Crystal record: Pb2Sn4Te3Se3 (C2/m)

This crystal was built from PbSn2Te3 (Immm) by replacing 50% of the Te by Se in an ordered pattern.

We optimised the atoms and lattice with plane-wave r2SCAN in our DFT code, keeping the symmetry. We then ran the hybrid HSE06 (VASP) and the hybrid PBE0+SOC (our DFT code) on the result. For comparison we relaxed it with PBEsol (our DFT code).

Computing times, on virtual CPUs of a shared AMD EPYC server
Method | k-points | One run
r2SCAN (our DFT code) | 4×4×4 | 1.7 min on 1 CPU
r2SCAN (VASP) | 4×4×4 | not given
PBEsol (our DFT code) | 4×4×4 | 56 s on 1 CPU
r2SCAN+rVV10 (VASP) | 4×4×4 | not given
MS-PBEl (VASP) | 4×4×4 | not given
PBE0+SOC (our DFT code) | 2×2×2 | 2.9 min on 4 CPUs
HSE06 (VASP) | 2×2×2 | not given
One run is the wall time to compute the 12-atom cell from scratch, at fixed geometry with those k-points, plus any analysis of its bands, orbitals and charges, which differs between methods.

PBE0 is a global hybrid on PBE. PBE0 typically makes a semiconductor's gap 0.5 eV too wide.

Band gap (eV): r2SCAN gives 0.15, HSE06 gives 0.31, PBEsol gives 0.00, PBE0+SOC gives 0.57
Formation energy (eV/atom): r2SCAN gives −0.403, PBEsol gives −0.382
Volume per atom (Å³): r2SCAN gives 30.60, PBEsol gives 29.34
Bulk modulus (GPa): PBEsol gives 49
Shear modulus (GPa): PBEsol gives 28
Debye temperature from elasticity (K): PBEsol gives 213

The r2SCAN gap is so narrow that the bands may be crossed or inverted.

The polar vibrations of monochalcogenides of Ge, Sn or Pb are sensitive to the pseudopotential, the basis and, with a narrow gap or none, the k-mesh. Under one functional, two programs can differ on them by tens of cm⁻¹, and even on whether the cell is stable, so a difference between methods needn't come from the functional. At 0 K, PBEsol finds a vibration that is very soft or unstable. Its r2SCAN energy of mixing from PbSn2Te3 and PbSn2Se3 in the Immm structure is +15 meV/atom.

The crystal is monoclinic (C2/m). Its primitive cell in extended XYZ format, in Å:
12
Lattice="4.3816 6.2342 0 4.413 -6.2564 0 -2.1908 -3.1171 -6.6861" pbc="T T T"
Sn 2.196 -3.041 -2.232
Sn 2.201 3.03 -2.232
Sn 0.011 -0.087 -4.454
Sn 4.387 0.076 -4.454
Se 4.405 -3.134 0
Se 0.008 -3.123 -4.262
Se 2.199 -0.006 -2.425
Te 4.389 3.112 0
Te 4.405 -3.134 -4.497
Te 6.596 -0.017 -2.189
Pb 0.115 0.134 0
Pb 4.283 -0.146 0

Sn has 3 Se at 2.99 to 3.14 and 3 Te at 3.13 to 3.21 Å.